Computed properties of KGaS2 (Pna21)

KGaS2 was built from AgInS2 (Pna21) by replacing Ag by K, then replacing In by Ga.

The geometry is from r2SCAN (VASP, 450 eV cutoff) under symmetry constraints. Single-point runs followed with the hybrid HSE06 (VASP). Values from PBEsol (GPAW) and the machine-learned potential MACE-MPA-0 follow a separate relaxation.

Computing times, on virtual CPUs of a shared AMD EPYC server
Method | k-points | One run
r2SCAN (VASP) | 4×2×4 | not given
r2SCAN (GPAW) | 4×2×4 | 14 min on 8 CPUs
PBEsol (GPAW) | 4×2×4 | 4.2 min on 2 CPUs
HSEsol (VASP) | 2×1×2 | not given
HSE06 (VASP) | 2×1×2 | not given
MACE-MPA-0 | n/a | under 1 s on 1 CPU
One run is the wall time to compute the 16-atom cell from scratch, at fixed geometry with those k-points, plus any analysis of its bands, orbitals and charges, which differs between methods.

The formation energy's elemental references include the S8 molecule.

Band gap (eV): r2SCAN gives 3.25, HSE06 gives 3.87, PBEsol gives 2.64
Formation energy (eV/atom): r2SCAN gives −1.178, PBEsol gives −1.011, MACE-MPA-0 gives −1.005
Volume per atom (Å³): r2SCAN gives 25.54, PBEsol gives 25.35, MACE-MPA-0 gives 26.31
Bulk modulus (GPa): MACE-MPA-0 gives 29
Harmonic-mean electron mass (m_e): r2SCAN gives 0.421, PBEsol gives 0.369
Harmonic-mean hole mass (m_e): r2SCAN gives 1.09, PBEsol gives 1.02

In r2SCAN the gap is direct; the valence edge is mainly S p; the conduction edge is mainly Ga s, S s and S p.

At 0 K, MACE-MPA-0 finds no imaginary vibration in a supercell of 64 atoms.

Orthorhombic, Pna21 (No. 33), with a = 6.394 Å, b = 10.072 Å, c = 6.345 Å
S 4a (0.022, 0.5772, 0.363), 4a (0.112, 0.1774, 0.433)
K 4a (0.015, 0.8763, 0.458)
Ga 4a (0.046, 0.6255, 0.010)

K has 6 S at 3.07 to 3.47 Å; Ga has 4 S at 2.28 to 2.30 Å.